Relaxed structures: YSH

Biaxial strain was applied to YSH in the (11-20) plane. Positive strain is tensile. The atoms and the rest of the lattice relaxed, so that the only stress is the imposed one.

YSH (P63/mmc), relaxed in HSE06 (our DFT code):
{"group": "P6_3/mmc", "cell": {"a": 3.752, "c": 7.39}, "sites": [["H", "2d", "1/3", "2/3", 0.75], ["S", "2a", 0, 0, 0], ["Y", "2c", "1/3", "2/3", 0.25]]}

YSH (P63/mmc), relaxed in LDA (GPAW):
{"group": "P6_3/mmc", "cell": {"a": 3.685, "c": 7.218}, "sites": [["H", "2d", "1/3", "2/3", 0.75], ["S", "2a", 0, 0, 0], ["Y", "2c", "1/3", "2/3", 0.25]]}

YSH (P63/mmc), relaxed in SCAN+rVV10 (VASP):
{"group": "P6_3/mmc", "cell": {"a": 3.75, "c": 7.397}, "sites": [["H", "2d", "1/3", "2/3", 0.75], ["S", "2a", 0, 0, 0], ["Y", "2c", "1/3", "2/3", 0.25]]}

YSH (P63/mmc), relaxed in SCAN0 (VASP):
{"group": "P6_3/mmc", "cell": {"a": 3.748, "c": 7.394}, "sites": [["H", "2d", "1/3", "2/3", 0.75], ["S", "2a", 0, 0, 0], ["Y", "2c", "1/3", "2/3", 0.25]]}

YSH (P63/mmc), relaxed in vdW-DF-cx (SIESTA):
{"group": "P6_3/mmc", "cell": {"a": 3.735, "c": 7.337}, "sites": [["H", "2d", "1/3", "2/3", 0.75], ["S", "2a", 0, 0, 0], ["Y", "2c", "1/3", "2/3", 0.25]]}

YSH (P63/mmc), -2% biaxial strain in the (11-20) plane, relaxed in HSE06 (our DFT code):
{"group": "Cmcm", "cell": {"a": 3.788, "b": 6.369, "c": 7.242}, "sites": [["H", "4c", 0, 0.3325, 0.25], ["S", "4a", 0, 0, 0], ["Y", "4c", 0, 0.3328, 0.75]]}

YSH (P63/mmc), -2% biaxial strain in the (11-20) plane, relaxed in PBEsol (our DFT code):
{"group": "Cmcm", "cell": {"a": 3.758, "b": 6.316, "c": 7.151}, "sites": [["H", "4c", 0, 0.3316, 0.25], ["S", "4a", 0, 0, 0], ["Y", "4c", 0, 0.3331, 0.75]]}

YSH (P63/mmc), -2% biaxial strain in the (11-20) plane, relaxed in r2SCAN (our DFT code):
{"group": "Cmcm", "cell": {"a": 3.799, "b": 6.386, "c": 7.283}, "sites": [["H", "4c", 0, 0.3327, 0.25], ["S", "4a", 0, 0, 0], ["Y", "4c", 0, 0.3327, 0.75]]}

YSH (P63/mmc), -2% biaxial strain in the (11-20) plane, relaxed in SCAN+rVV10 (VASP):
{"group": "Cmcm", "cell": {"a": 3.787, "b": 6.365, "c": 7.249}, "sites": [["H", "4c", 0, 0.3325, 0.25], ["S", "4a", 0, 0, 0], ["Y", "4c", 0, 0.3327, 0.75]]}

YSH (P63/mmc), -2% biaxial strain in the (11-20) plane, relaxed in SCAN0 (VASP):
{"group": "Cmcm", "cell": {"a": 3.784, "b": 6.362, "c": 7.246}, "sites": [["H", "4c", 0, 0.3327, 0.25], ["S", "4a", 0, 0, 0], ["Y", "4c", 0, 0.3327, 0.75]]}

YSH (P63/mmc), -1% biaxial strain in the (11-20) plane, relaxed in HSE06 (our DFT code):
{"group": "Cmcm", "cell": {"a": 3.77, "b": 6.434, "c": 7.316}, "sites": [["H", "4c", 0, 0.3331, 0.25], ["S", "4a", 0, 0, 0], ["Y", "4c", 0, 0.3329, 0.75]]}

YSH (P63/mmc), -1% biaxial strain in the (11-20) plane, relaxed in PBEsol (our DFT code):
{"group": "Cmcm", "cell": {"a": 3.739, "b": 6.38, "c": 7.224}, "sites": [["H", "4c", 0, 0.3326, 0.25], ["S", "4a", 0, 0, 0], ["Y", "4c", 0, 0.3331, 0.75]]}

YSH (P63/mmc), -1% biaxial strain in the (11-20) plane, relaxed in r2SCAN (our DFT code):
{"group": "Cmcm", "cell": {"a": 3.78, "b": 6.451, "c": 7.357}, "sites": [["H", "4c", 0, 0.3332, 0.25], ["S", "4a", 0, 0, 0], ["Y", "4c", 0, 0.3329, 0.75]]}

YSH (P63/mmc), -1% biaxial strain in the (11-20) plane, relaxed in SCAN+rVV10 (VASP):
{"group": "Cmcm", "cell": {"a": 3.768, "b": 6.43, "c": 7.323}, "sites": [["H", "4c", 0, 0.333, 0.25], ["S", "4a", 0, 0, 0], ["Y", "4c", 0, 0.333, 0.75]]}

YSH (P63/mmc), -1% biaxial strain in the (11-20) plane, relaxed in SCAN0 (VASP):
{"group": "Cmcm", "cell": {"a": 3.766, "b": 6.427, "c": 7.32}, "sites": [["H", "4c", 0, 0.3331, 0.25], ["S", "4a", 0, 0, 0], ["Y", "4c", 0, 0.333, 0.75]]}

YSH (P63/mmc), +1% biaxial strain in the (11-20) plane, relaxed in HSE06 (our DFT code):
{"group": "Cmcm", "cell": {"a": 3.735, "b": 6.564, "c": 7.464}, "sites": [["H", "4c", 0, 0.3332, 0.75], ["S", "4a", 0, 0, 0], ["Y", "4c", 0, 0.334, 0.25]]}

YSH (P63/mmc), +1% biaxial strain in the (11-20) plane, relaxed in PBEsol (our DFT code):
{"group": "Cmcm", "cell": {"a": 3.703, "b": 6.509, "c": 7.37}, "sites": [["H", "4c", 0, 0.3337, 0.75], ["S", "4a", 0, 0, 0], ["Y", "4c", 0, 0.3338, 0.25]]}

YSH (P63/mmc), +1% biaxial strain in the (11-20) plane, relaxed in r2SCAN (our DFT code):
{"group": "Cmcm", "cell": {"a": 3.745, "b": 6.582, "c": 7.506}, "sites": [["H", "4c", 0, 0.3331, 0.75], ["S", "4a", 0, 0, 0], ["Y", "4c", 0, 0.3341, 0.25]]}

YSH (P63/mmc), +1% biaxial strain in the (11-20) plane, relaxed in SCAN+rVV10 (VASP):
{"group": "Cmcm", "cell": {"a": 3.732, "b": 6.56, "c": 7.471}, "sites": [["H", "4c", 0, 0.3332, 0.75], ["S", "4a", 0, 0, 0], ["Y", "4c", 0, 0.3341, 0.25]]}

YSH (P63/mmc), +1% biaxial strain in the (11-20) plane, relaxed in SCAN0 (VASP):
{"group": "Cmcm", "cell": {"a": 3.731, "b": 6.557, "c": 7.468}, "sites": [["H", "4c", 0, 0.3331, 0.75], ["S", "4a", 0, 0, 0], ["Y", "4c", 0, 0.3341, 0.25]]}

YSH (P63/mmc), +2% biaxial strain in the (11-20) plane, relaxed in HSE06 (our DFT code):
{"group": "Cmcm", "cell": {"a": 3.719, "b": 6.629, "c": 7.538}, "sites": [["H", "4c", 0, 0.3327, 0.75], ["S", "4a", 0, 0, 0], ["Y", "4c", 0, 0.3351, 0.25]]}

YSH (P63/mmc), +2% biaxial strain in the (11-20) plane, relaxed in PBEsol (our DFT code):
{"group": "Cmcm", "cell": {"a": 3.687, "b": 6.574, "c": 7.443}, "sites": [["H", "4c", 0, 0.3337, 0.75], ["S", "4a", 0, 0, 0], ["Y", "4c", 0, 0.3346, 0.25]]}

YSH (P63/mmc), +2% biaxial strain in the (11-20) plane, relaxed in r2SCAN (our DFT code):
{"group": "Cmcm", "cell": {"a": 3.728, "b": 6.647, "c": 7.58}, "sites": [["H", "4c", 0, 0.3326, 0.75], ["S", "4a", 0, 0, 0], ["Y", "4c", 0, 0.3352, 0.25]]}

YSH (P63/mmc), +2% biaxial strain in the (11-20) plane, relaxed in LDA (GPAW):
{"group": "Cmcm", "cell": {"a": 3.65, "b": 6.509, "c": 7.362}, "sites": [["H", "4c", 0, 0.3342, 0.75], ["S", "4a", 0, 0, 0], ["Y", "4c", 0, 0.3344, 0.25]]}

YSH (P63/mmc), +2% biaxial strain in the (11-20) plane, relaxed in SCAN+rVV10 (VASP):
{"group": "Cmcm", "cell": {"a": 3.716, "b": 6.625, "c": 7.545}, "sites": [["H", "4c", 0, 0.333, 0.75], ["S", "4a", 0, 0, 0], ["Y", "4c", 0, 0.3347, 0.25]]}

YSH (P63/mmc), +2% biaxial strain in the (11-20) plane, relaxed in SCAN0 (VASP):
{"group": "Cmcm", "cell": {"a": 3.715, "b": 6.622, "c": 7.542}, "sites": [["H", "4c", 0, 0.3327, 0.75], ["S", "4a", 0, 0, 0], ["Y", "4c", 0, 0.3349, 0.25]]}

YSH (P63/mmc), +2% biaxial strain in the (11-20) plane, relaxed in vdW-DF-cx (SIESTA):
{"group": "Cmcm", "cell": {"a": 3.701, "b": 6.598, "c": 7.484}, "sites": [["H", "4c", 0, 0.3336, 0.75], ["S", "4a", 0, 0, 0], ["Y", "4c", 0, 0.3345, 0.25]]}

YSH (P63/mmc), +2% biaxial strain in the (11-20) plane, other dimensions held, relaxed in HSE06 (our DFT code):
{"group": "Cmcm", "cell": {"a": 3.752, "b": 6.629, "c": 7.538}, "sites": [["H", "4c", 0, 0.3328, 0.75], ["S", "4a", 0, 0, 0], ["Y", "4c", 0, 0.3346, 0.25]]}

YSH (P63/mmc), +2% biaxial strain in the (11-20) plane, other dimensions held, relaxed in PBEsol (our DFT code):
{"group": "Cmcm", "cell": {"a": 3.721, "b": 6.574, "c": 7.443}, "sites": [["H", "4c", 0, 0.3335, 0.75], ["S", "4a", 0, 0, 0], ["Y", "4c", 0, 0.3343, 0.25]]}

YSH (P63/mmc), +2% biaxial strain in the (11-20) plane, other dimensions held, relaxed in r2SCAN (our DFT code):
{"group": "Cmcm", "cell": {"a": 3.762, "b": 6.647, "c": 7.58}, "sites": [["H", "4c", 0, 0.3327, 0.75], ["S", "4a", 0, 0, 0], ["Y", "4c", 0, 0.3347, 0.25]]}

YSH (P63/mmc), +2% biaxial strain in the (11-20) plane, other dimensions held, relaxed in SCAN+rVV10 (VASP):
{"group": "Cmcm", "cell": {"a": 3.75, "b": 6.625, "c": 7.545}, "sites": [["H", "4c", 0, 0.3331, 0.75], ["S", "4a", 0, 0, 0], ["Y", "4c", 0, 0.3343, 0.25]]}

YSH (P63/mmc), +2% biaxial strain in the (11-20) plane, other dimensions held, relaxed in SCAN0 (VASP):
{"group": "Cmcm", "cell": {"a": 3.748, "b": 6.622, "c": 7.542}, "sites": [["H", "4c", 0, 0.3329, 0.75], ["S", "4a", 0, 0, 0], ["Y", "4c", 0, 0.3344, 0.25]]}
